Crystal record: Zr4Co13C4 (Cmmm)

The starting structure is that of Dy4Ni13C4 (Cmmm), with Ni replaced by Co, and Dy replaced by Zr.

Method
VASP relaxed the atoms and the lattice in PBE, with PBE PAW potentials (C, Co, Zr_sv), a 520 eV cutoff, Gaussian smearing of 0.1 eV and 3×3×7 k-points along the computed cell's own vectors. The spins are collinear and spin–orbit coupling is left out, so no moment has an orbital part. An atom's moment is the part within a sphere round it, so the atoms' moments needn't add up to the cell's. In a test, such moments on V to Ni lay typically 0.2 to 0.4 μB from measured ordered moments. In a test, a search of spin orders like the one below ended with antiparallel spins for three in four known antiferromagnets, and with parallel ones for seven in eight ferromagnets.

Computing times, on virtual CPUs of a shared server
Method | k-points | Work | Runs | Total CPU time
PBE (VASP) | 3×3×7 | 1 cell of 21 atoms, relaxed | 4 | 2.4 h
A total includes any relaxation, mostly from another method's geometry, and further runs for band edges, spin states, other properties or references, whose cells and meshes can differ.

The PBE formation energy is against the pure elements, each relaxed by the same method, and has no fitted corrections. In a test on known compounds, such values lay typically 0.05 eV per atom from measured enthalpies, and over 0.18 in one case of ten. It doesn't show whether the crystal is stable against other compounds.

Structure
The crystal is orthorhombic (Cmmm). Its 21-atom cell in JSON:
{"lattice_angstrom": [[5.7415, -5.8514, 0.0], [5.7415, 5.8514, 0.0], [0.0, 0.0, 3.7249]], "species": ["C", "C", "C", "C", "Co", "Co", "Co", "Co", "Co", "Co", "Co", "Co", "Co", "Co", "Co", "Co", "Co", "Zr", "Zr", "Zr", "Zr"], "fractional": [[0.4409, 0.5591, 0.0], [0.5591, 0.4409, 0.0], [0.5, 0.0, 0.0], [0.0, 0.5, 0.0], [0.5, 0.0, 0.5], [0.0, 0.5, 0.5], [0.0, 0.0, 0.0], [0.4258, 0.7854, 0.0], [0.5742, 0.2146, 0.0], [0.2146, 0.5742, 0.0], [0.7854, 0.4258, 0.0], [0.711, 0.9231, 0.0], [0.289, 0.0769, 0.0], [0.0769, 0.289, 0.0], [0.9231, 0.711, 0.0], [0.8751, 0.8751, 0.5], [0.1249, 0.1249, 0.5], [0.8139, 0.1861, 0.5], [0.1861, 0.8139, 0.5], [0.6519, 0.6519, 0.5], [0.3481, 0.3481, 0.5]]}

Spin moments in μB, in the same order of atoms:
PBE: −0.01 −0.01 −0.01 −0.01 0.83 0.83 0.21 0.41 0.41 0.41 0.41 0.06 0.06 0.06 0.06 0.01 0.01 −0.06 −0.06 −0.04 −0.04

Results
Property | Method and value
Net spin moment of the 21-atom cell | PBE gives 3.38 μB
Formation energy | PBE gives −0.199 eV/atom
Volume | PBE gives 11.92 Å³ per atom

In PBE the state given has parallel spins, and no gap or one of under 0.1 eV. Its spins started with sizes of 2.5 μB on Co. The crystal was first relaxed from a start with parallel spins, and two other patterns of signs were then tried at that geometry. The first state is the one given. The nearest other had antiparallel spins that cancel, and lay 5 meV per atom of Co above it. So small a difference leaves the true order open. The relaxation kept the symmetry of the atoms and their starting spins. Any distortions of under 0.02 Å were then averaged out.